Relaxed structures: Cs3F2Cl

In Cs3F2Cl, every Cl atom was replaced by Br or I. Each began in the structure of Cs3F2Cl, and the atoms and the lattice relaxed within its symmetry.

Cs3F2Cl (P-3m1), relaxed in r2SCAN+SOC:
{"group": "P-3m1", "cell": {"a": 4.437, "c": 11.095}, "sites": [["Cl", "1b", 0, 0, 0.5], ["Cs", "1a", 0, 0, 0], ["Cs", "2d", "1/3", "2/3", 0.2964], ["F", "2d", "1/3", "2/3", 0.8517]]}

Cs3F2Br (P-3m1), relaxed in PBEsol:
{"group": "P-3m1", "cell": {"a": 4.434, "c": 11.192}, "sites": [["Br", "1b", 0, 0, 0.5], ["Cs", "1a", 0, 0, 0], ["Cs", "2d", "1/3", "2/3", 0.2884], ["F", "2d", "1/3", "2/3", 0.8555]]}

Cs3F2Br (P-3m1), relaxed in r2SCAN+SOC:
{"group": "P-3m1", "cell": {"a": 4.491, "c": 11.304}, "sites": [["Br", "1b", 0, 0, 0.5], ["Cs", "1a", 0, 0, 0], ["Cs", "2d", "1/3", "2/3", 0.2862], ["F", "2d", "1/3", "2/3", 0.8568]]}

Cs3F2I (P-3m1), relaxed in r2SCAN:
{"group": "P-3m1", "cell": {"a": 4.578, "c": 11.605}, "sites": [["Cs", "1a", 0, 0, 0], ["Cs", "2d", "1/3", "2/3", 0.2712], ["F", "2d", "1/3", "2/3", 0.8645], ["I", "1b", 0, 0, 0.5]]}

Cs3F2I (P-3m1), relaxed in r2SCAN+SOC:
{"group": "P-3m1", "cell": {"a": 4.578, "c": 11.607}, "sites": [["Cs", "1a", 0, 0, 0], ["Cs", "2d", "1/3", "2/3", 0.2712], ["F", "2d", "1/3", "2/3", 0.8645], ["I", "1b", 0, 0, 0.5]]}

Cs3F2Br (P-3m1), held on the lattice of Cs3F2Cl, relaxed in r2SCAN:
{"group": "P-3m1", "cell": {"a": 4.437, "c": 11.096}, "sites": [["Br", "1b", 0, 0, 0.5], ["Cs", "1a", 0, 0, 0], ["Cs", "2d", "1/3", "2/3", 0.2849], ["F", "2d", "1/3", "2/3", 0.8574]]}

Cs3F2Br (P-3m1), held on the lattice of Cs3F2Cl, relaxed in PBEsol:
{"group": "P-3m1", "cell": {"a": 4.39, "c": 10.961}, "sites": [["Br", "1b", 0, 0, 0.5], ["Cs", "1a", 0, 0, 0], ["Cs", "2d", "1/3", "2/3", 0.2868], ["F", "2d", "1/3", "2/3", 0.8563]]}

Cs3F2Br (P-3m1), held on the lattice of Cs3F2Cl, relaxed in r2SCAN+SOC:
{"group": "P-3m1", "cell": {"a": 4.437, "c": 11.095}, "sites": [["Br", "1b", 0, 0, 0.5], ["Cs", "1a", 0, 0, 0], ["Cs", "2d", "1/3", "2/3", 0.2849], ["F", "2d", "1/3", "2/3", 0.8574]]}
